Relaxed structures: Ge2SiN4

One point defect at a time was put into Ge2SiN4: N vacancy (site 6 of 8); Ge vacancy (site 4 of 4). The perfect cell has 28 atoms. Its lattice was held, and the atoms relaxed.

Ge2SiN4 (Pm), relaxed in PBEsol (Quantum ESPRESSO):
{"group": "Pm", "cell": {"a": 7.908, "b": 3.025, "c": 7.914, "beta": 119.97}, "sites": [["Ge", "1a", 0.76, 0, 0.1727], ["Ge", "1b", 0.1735, 0.5, 0.4019], ["Ge", "1b", 0.2318, 0.5, 0.8316], ["Ge", "1b", 0.597, 0.5, 0.7627], ["N", "1a", 0.0265, 0, 0.3227], ["N", "1a", 0.3008, 0, 0.9843], ["N", "1a", 0.6636, 0, 0.3405], ["N", "1a", 0.6833, 0, 0.6996], ["N", "1b", 0.3333, 0.5, 0.6667], ["N", "1b", 0.3434, 0.5, 0.3039], ["N", "1b", 0.6869, 0.5, 0.0259], ["N", "1b", 0.9618, 0.5, 0.6584], ["Si", "1a", 0.4113, 0, 0.2388], ["Si", "1a", 0.8268, 0, 0.5901]]}

A neutral N vacancy (site 6 of 8) in Ge2SiN4 (Pm), 28-atom cell, relaxed in PBEsol (Quantum ESPRESSO):
27
Lattice="0 -6.0492 0 7.9135 0 0.0038 -3.9535 3.0246 6.8489" pbc="T T T"
N 2.562 -4.53 0.264
N 2.562 -1.52 0.264
Si 2.544 -3.025 1.198
Si 2.567 0 1.188
Ge 5.58 -3.025 1.533
Ge 5.606 0 1.627
N 6.467 -4.519 2.141
N 6.467 -1.53 2.141
N 1.116 -3.025 2.176
N 1.127 0 2.166
N 3.884 -3.025 2.298
N 3.898 0 2.297
Ge 0.285 -4.539 2.771
Ge 0.285 -1.511 2.771
Si 3.695 -3.025 4.043
Si 3.696 0 4.02
N 2.906 -1.503 4.49
N 2.906 1.503 4.49
N 0.002 -1.516 4.583
N 0.002 1.516 4.583
N -2.652 -3.025 4.814
N -2.644 0 4.788
Ge -1.71 -1.512 5.263
Ge -1.71 1.512 5.263
Ge 1.47 -1.437 5.717
Ge 1.47 1.437 5.717
N 1.534 -3.025 6.656

A neutral Ge vacancy (site 4 of 4) in Ge2SiN4 (Pm), 28-atom cell, spin-polarized, relaxed in PBEsol (Quantum ESPRESSO):
27
Lattice="0 -6.0492 0 7.9135 0 0.0038 -3.9535 3.0246 6.8489" pbc="T T T"
N 2.58 -4.537 0.3
N 2.493 -1.512 0.325
Si 2.589 -3.02 1.225
Si 2.589 -0.004 1.225
Ge 5.606 -3.033 1.562
Ge 5.606 0.008 1.562
N 6.498 -1.512 2.02
N 6.537 -4.537 2.092
N 1.155 -3.03 2.21
N 1.155 0.005 2.21
N 3.927 -2.999 2.325
N 3.927 -0.026 2.325
Ge 0.272 -1.512 2.703
Ge 0.338 -4.537 2.829
Si 3.718 -3.039 4.062
Si 3.718 0.014 4.062
N 2.954 1.512 4.396
N -0.023 -1.512 4.513
N 2.952 -1.512 4.513
N -0.009 1.512 4.637
N -2.629 -3.018 4.848
N -2.629 -0.006 4.848
Ge -1.694 -1.512 5.303
Ge -1.718 1.512 5.339
Ge 1.468 -1.512 5.604
N 1.296 -3.018 6.617
N 1.296 -0.006 6.617
